Relaxed structures: Hf2N2O

In Hf2N2O, one O atom in 5 was replaced by P, Cl or As. All runs used one cell of 25 atoms, in which the atoms and the lattice relaxed.

P substituting for O in Hf2N2O (I4/mmm), 1 in 5, spin-polarized, relaxed in r2SCAN (VASP):
{"group": "I4/m", "cell": {"a": 8.876, "c": 11.178}, "sites": [["Hf", "4e", 0, 0, 0.2164], ["Hf", "16i", 0.106, 0.6913, 0.3265], ["N", "4d", 0, 0.5, 0.25], ["N", "16i", 0.0995, 0.2048, 0.271], ["O", "8h", 0.1124, 0.6763, 0.5], ["P", "2a", 0, 0, 0]]}

P substituting for O in Hf2N2O (I4/mmm), 1 in 5, spin-polarized, relaxed in PBEsol (VASP):
{"group": "I4/m", "cell": {"a": 8.842, "c": 11.167}, "sites": [["Hf", "4e", 0, 0, 0.2161], ["Hf", "16i", 0.1062, 0.3087, 0.3264], ["N", "4d", 0, 0.5, 0.25], ["N", "16i", 0.0995, 0.795, 0.271], ["O", "8h", 0.1127, 0.3235, 0.5], ["P", "2a", 0, 0, 0]]}

Cl substituting for O in Hf2N2O (I4/mmm), 1 in 5, relaxed in r2SCAN (VASP):
25
Lattice="5.5465 2.8407 -5.5848 2.7073 -5.6816 -5.5159 -2.9716 5.6816 -5.3782" pbc="T T T"
Hf 5.31 2.845 -14.095
N 3.898 1.402 -13.538
N 3.87 4.265 -13.544
Hf 5.35 -0.072 -12.952
Hf 2.415 2.827 -12.889
O 5.461 -0.252 -11.019
Cl 0.197 -0.006 -10.892
O 2.319 2.773 -10.943
Hf 5.444 -0.072 -9.084
Hf 2.51 2.827 -9.004
N 4.022 1.402 -8.429
N 3.994 4.265 -8.421
N 4.022 -1.415 -8.26
N 1.182 4.266 -8.19
N 1.215 -1.414 -7.991
N 1.189 1.454 -7.996
Hf 5.459 2.845 -7.941
Hf 2.704 0.029 -7.435
Hf -0.241 2.923 -7.372
O 2.942 0.11 -5.508
O -0.265 3.072 -5.43
Hf 2.798 0.029 -3.572
Hf -0.146 2.923 -3.492
N 1.338 -1.414 -2.945
N 1.311 1.454 -2.938

Cl substituting for O in Hf2N2O (I4/mmm), 1 in 5, relaxed in PBEsol (VASP):
25
Lattice="5.5276 2.8314 -5.5716 2.6977 -5.6624 -5.503 -2.9613 5.6624 -5.3657" pbc="T T T"
Hf 5.289 2.835 -14.086
N 3.879 1.398 -13.519
N 3.853 4.251 -13.525
Hf 5.325 -0.066 -12.926
Hf 2.409 2.818 -12.864
O 5.433 -0.234 -10.993
Cl 0.291 0.005 -10.869
O 2.326 2.768 -10.918
Hf 5.418 -0.066 -9.058
Hf 2.503 2.818 -8.978
N 4.004 1.398 -8.395
N 3.977 4.251 -8.388
N 4.003 -1.412 -8.24
N 1.174 4.251 -8.171
N 1.205 -1.409 -7.981
N 1.18 1.447 -7.986
Hf 5.439 2.835 -7.897
Hf 2.686 0.027 -7.421
Hf -0.244 2.907 -7.359
O 2.914 0.107 -5.495
O -0.267 3.043 -5.418
Hf 2.78 0.027 -3.559
Hf -0.15 2.907 -3.479
N 1.328 -1.409 -2.928
N 1.303 1.447 -2.922

As substituting for O in Hf2N2O (I4/mmm), 1 in 5, spin-polarized, relaxed in r2SCAN (VASP):
{"group": "I4/m", "cell": {"a": 8.869, "c": 11.222}, "sites": [["As", "2a", 0, 0, 0], ["Hf", "4e", 0, 0, 0.2209], ["Hf", "16i", 0.1067, 0.6904, 0.3271], ["N", "4d", 0, 0.5, 0.25], ["N", "16i", 0.0995, 0.2055, 0.2734], ["O", "8h", 0.1133, 0.6738, 0.5]]}

As substituting for O in Hf2N2O (I4/mmm), 1 in 5, spin-polarized, relaxed in PBEsol (VASP):
{"group": "I4/m", "cell": {"a": 8.834, "c": 11.212}, "sites": [["As", "2a", 0, 0, 0], ["Hf", "4e", 0, 0, 0.2208], ["Hf", "16i", 0.107, 0.3097, 0.3271], ["N", "4d", 0, 0.5, 0.25], ["N", "16i", 0.0995, 0.7943, 0.2734], ["O", "8h", 0.1139, 0.3261, 0.5]]}
